Relaxed structures: WCrP2Cl2

In WCrP2Cl2, every Cr atom was replaced by V or Nb. Each began in the structure of WCrP2Cl2, and the atoms and the lattice relaxed within its symmetry.

WNbP2Cl2 (P-6m2), unstable to distortion according to a learned potential, relaxed in rev-vdW-DF2 (VASP):
{"group": "P-6m2", "cell": {"a": 3.018, "c": 13.573}, "sites": [["Cl", "2g", 0, 0, 0.1358], ["Nb", "1b", 0, 0, 0.5], ["P", "2i", "2/3", "1/3", 0.3586], ["W", "1e", "2/3", "1/3", 0]]}

WNbP2Cl2 (P-6m2), held on the lattice of WCrP2Cl2, relaxed in rev-vdW-DF2 (VASP):
{"group": "P-6m2", "cell": {"a": 2.959, "c": 12.88}, "sites": [["Cl", "2g", 0, 0, 0.1428], ["Nb", "1b", 0, 0, 0.5], ["P", "2i", "2/3", "1/3", 0.3514], ["W", "1e", "2/3", "1/3", 0]]}
